Tetragonal BaLa2CoO5 from first principles

The starting structure is that of BaPr2PdO5 (P4/mbm), with Pd replaced by Co, and Pr replaced by La.

VASP relaxed the atoms and the lattice in PBE+U, with PBE PAW potentials (O, Co, Ba_sv_GW, La), a 520 eV cutoff, Gaussian smearing of 0.05 eV, U = 3.32 eV on Co d and 3×3×4 k-points along the computed cell's own vectors. r2SCAN was run once at that geometry, with no U, from the same starting spins. The spins are collinear and spin–orbit coupling is left out, so no moment has an orbital part. An atom's moment is the part within a sphere round it, so the atoms' moments needn't add up to the cell's. In a test, such moments on V to Ni lay typically 0.2 to 0.4 μB from measured ordered moments. In a test, a search of spin orders like the one below ended with antiparallel spins for three in four known antiferromagnets, and with parallel ones for seven in eight ferromagnets.

Computing times, on virtual CPUs of a shared server
Method | k-points | Work | Runs | Total CPU time
PBE+U (VASP) | 3×3×4 | 1 cell of 18 atoms, relaxed | 7 | 97 min
r2SCAN (VASP) | 3×3×4 | 1 cell of 18 atoms, fixed geometry | 1 | 43 min
A total includes any relaxation, mostly from another method's geometry, and further runs for band edges, spin states, other properties or references, whose cells and meshes can differ.

The PBE+U formation energy is against the pure elements, each relaxed by the same method but with no U on Co. It includes the fitted corrections of Wang et al. (2021) that the Materials Project uses: −0.687 eV for each O and −1.638 eV for each Co. In a test on known compounds, such values lay typically 0.05 eV per atom from measured enthalpies, and over 0.18 in one case of ten. It doesn't show whether the crystal is stable against other compounds.

The crystal is tetragonal (P4/mbm). Its 18-atom cell in fractional coordinates:
a, b, c = 6.869, 6.869, 5.982 Å; α, β, γ = 90°, 90°, 90°
O 0.5 0.5 0.5
O 0 0 0.5
O 0.1393 0.6393 0.2401
O 0.8607 0.3607 0.2401
O 0.3607 0.1393 0.2401
O 0.6393 0.8607 0.2401
O 0.1393 0.6393 0.7599
O 0.6393 0.8607 0.7599
O 0.8607 0.3607 0.7599
O 0.3607 0.1393 0.7599
Co 0 0.5 0
Co 0.5 0 0
Ba 0.5 0.5 0
Ba 0 0 0
La 0.6759 0.1759 0.5
La 0.1759 0.3241 0.5
La 0.8241 0.6759 0.5
La 0.3241 0.8241 0.5

Spin moments in μB, in the same order of atoms:
PBE+U: 0.00 0.00 0.07 0.07 −0.07 −0.07 0.07 −0.07 0.07 −0.07 2.61 −2.61 0.00 0.00 0.02 −0.02 −0.02 0.02
r2SCAN: 0.00 0.00 0.09 0.09 −0.09 −0.09 0.09 −0.09 0.09 −0.09 2.57 −2.58 0.00 0.00 0.02 −0.02 −0.02 0.02

Property | Method and value
Net spin moment of the 18-atom cell | PBE+U gives 0.00 μB, r2SCAN gives 0.01 μB
Formation energy | PBE+U gives −3.066 eV/atom
Volume | PBE+U gives 15.68 Å³ per atom

In PBE+U the state given has antiparallel spins that cancel, and a gap at the computed k-points. Its spins started with sizes of 4 μB on Co. The crystal was first relaxed from a start with parallel spins, and one other pattern of signs was then tried at that geometry. That lay 1 meV per atom of Co below the first state, so it was relaxed in its turn and is the one given. The first had parallel spins, with a net moment of 6.00 μB for this cell. So small a difference leaves the true order open. The relaxation kept the symmetry of the atoms and their starting spins. Any distortions of under 0.02 Å were then averaged out.